Relaxed structures: TiWSi

Films of TiWSi were cut with (001) or (100) faces. Each has the bulk's composition, and bare surfaces. Indices refer to the conventional cell of the ordered crystal (Pnma). The in-plane lattice was held at the bulk's, and all atoms relaxed.

The (001) surface of TiWSi (Pnma), 8.0 Å film, relaxed in r2SCAN:
12
Lattice="6.7134 0 0 0 3.362 0 0 0 19.7139" pbc="T T F"
Si 5.091 2.522 6.637
Ti 0.305 0.841 6.812
W 2.415 2.522 7.372
W 4.24 0.841 8.287
Si 1.671 0.841 9.034
Ti 6.418 2.522 9.213
Ti 3.061 2.522 10.5
Si 5.028 0.841 10.68
W 0.884 0.841 11.427
W 5.772 2.522 12.342
Ti 3.661 0.841 12.902
Si 1.734 2.522 13.077

The (001) surface of TiWSi (Pnma), 8.0 Å film, relaxed in PBEsol:
12
Lattice="6.6908 0 0 0 3.3316 0 0 0 19.7139" pbc="T T F"
Si 5.083 2.499 6.633
Ti 0.317 0.833 6.83
W 2.403 2.499 7.378
W 4.218 0.833 8.29
Si 1.659 0.833 9.045
Ti 6.392 2.499 9.207
Ti 3.047 2.499 10.507
Si 5.005 0.833 10.669
W 0.872 0.833 11.424
W 5.749 2.499 12.336
Ti 3.662 0.833 12.884
Si 1.738 2.499 13.081

The (001) surface of TiWSi (Pnma), 8.0 Å film, relaxed in r2SCAN+SOC:
12
Lattice="6.7069 0 0 0 3.3681 0 0 0 19.7139" pbc="T T F"
Si 5.08 2.526 6.639
Ti 0.298 0.842 6.808
W 2.415 2.526 7.371
W 4.241 0.842 8.29
Si 1.673 0.842 9.031
Ti 6.413 2.526 9.216
Ti 3.06 2.526 10.498
Si 5.026 0.842 10.683
W 0.888 0.842 11.423
W 5.768 2.526 12.343
Ti 3.652 0.842 12.906
Si 1.727 2.526 13.075

The (100) surface of TiWSi (Pnma), 10.0 Å film, relaxed in r2SCAN:
18
Lattice="3.362 0 0 0 8.0587 0 0 0 22.4309" pbc="T T F"
Ti 0.841 5.487 6.782
W 0.841 0.485 7.272
Si 0.841 2.908 7.638
Si 2.522 6.976 7.935
W 2.522 4.554 8.627
Ti 2.522 1.309 9.162
Ti 0.841 6.661 9.913
W 0.841 3.493 10.428
Si 0.841 1.089 11.184
Si 2.522 5.118 11.247
W 2.522 7.522 12.003
Ti 2.522 2.632 12.518
Ti 0.841 5.339 13.269
W 0.841 0.525 13.804
Si 0.841 2.946 14.495
Si 2.522 6.938 14.792
W 2.522 4.514 15.159
Ti 2.522 1.457 15.649

The (100) surface of TiWSi (Pnma), 10.0 Å film, relaxed in PBEsol:
18
Lattice="3.3316 0 0 0 8.0451 0 0 0 22.4309" pbc="T T F"
Ti 0.833 5.495 6.803
W 0.833 0.487 7.269
Si 0.833 2.903 7.636
Si 2.499 6.965 7.972
W 2.499 4.549 8.639
Ti 2.499 1.31 9.167
Ti 0.833 6.643 9.922
W 0.833 3.475 10.42
Si 0.833 1.08 11.175
Si 2.499 5.103 11.256
W 2.499 7.497 12.011
Ti 2.499 2.62 12.509
Ti 0.833 5.333 13.264
W 0.833 0.527 13.792
Si 0.833 2.943 14.459
Si 2.499 6.925 14.795
W 2.499 4.509 15.162
Ti 2.499 1.472 15.628

The (100) surface of TiWSi (Pnma), 10.0 Å film, relaxed in r2SCAN+SOC:
18
Lattice="3.3681 0 0 0 8.0544 0 0 0 22.4309" pbc="T T F"
Ti 0.842 5.491 6.785
W 0.842 0.482 7.269
Si 0.842 2.906 7.644
Si 2.526 6.973 7.943
W 2.526 4.55 8.629
Ti 2.526 1.311 9.168
Ti 0.842 6.657 9.914
W 0.842 3.488 10.426
Si 0.842 1.086 11.186
Si 2.526 5.113 11.245
W 2.526 7.516 12.005
Ti 2.526 2.63 12.517
Ti 0.842 5.338 13.263
W 0.842 0.523 13.802
Si 0.842 2.946 14.488
Si 2.526 6.933 14.787
W 2.526 4.509 15.162
Ti 2.526 1.464 15.646
